Tetragonal TaW5Mo4 from first principles

The starting structure is a calculated one from the Alexandria database (agm003647843).

How was it computed?
The geometry is from r2SCAN (our DFT code, 500 eV cutoff) under symmetry constraints. Single-point runs followed with the hybrid HSE06 (our DFT code). Values from PBEsol (our DFT code) and the machine-learned potential PET-OMAD-S follow a separate relaxation.

Computing times, on virtual CPUs of a shared AMD EPYC server
Method | k-points | One run
r2SCAN (our DFT code) | 10×10×2 | 49 s on 1 CPU
r2SCAN (VASP) | 10×10×2 | not given
PBEsol (our DFT code) | 10×10×2 | 32 s on 1 CPU
r2SCAN+rVV10+SOC (our DFT code) | 10×10×2 | 73 s on 2 CPUs
HSE06 (our DFT code) | 10×10×2 | 42 s on 6 CPUs
PET-OMAD-S | n/a | under 1 s on 1 CPU
One run is the wall time to compute the 10-atom cell from scratch, at fixed geometry with those k-points, plus any analysis of its bands, orbitals and charges, which differs between methods.

HSE06 tends to make a metal's bands too wide and its moments too large, so a GGA is often nearer to measurement. The density of states is a broadened average over interpolated bands, and can be 20% or more from the value at the Fermi level itself.

Where are the atoms?
The crystal is tetragonal, P4/mmm (No. 123), with a = 3.169 Å, c = 15.910 Å. Its sites are Mo 2g (0, 0, 0.2020), 2g (0, 0, 0.4006); Ta 1a (0, 0, 0); W 1d (1/2, 1/2, 1/2), 2h (1/2, 1/2, 0.1042), 2h (1/2, 1/2, 0.3020).

What does the calculation predict?
Formation energy (eV/atom): r2SCAN gives −0.041, PBEsol gives −0.043, PET-OMAD-S gives −0.030
Volume per atom (Å³): r2SCAN gives 15.98, PBEsol gives 15.70, PET-OMAD-S gives 15.71
Bulk modulus (GPa): PBEsol gives 296, PET-OMAD-S gives 270
Density of states at E_F (states/eV per atom): r2SCAN gives 0.50, HSE06 gives 0.37, PBEsol gives 0.56
Highest phonon at Γ (cm⁻¹): PBEsol gives 269, PET-OMAD-S gives 260

It has no band gap in r2SCAN, and the states at the Fermi level are mainly W d and Mo d. It has none in HSE06 either. With 13×13×3 k-points in place of 10×10×2, r2SCAN gives a density of states at E_F of 0.44 states/eV per atom.

What is known of its stability?
At 0 K, PBEsol finds no imaginary vibration at the zone centre.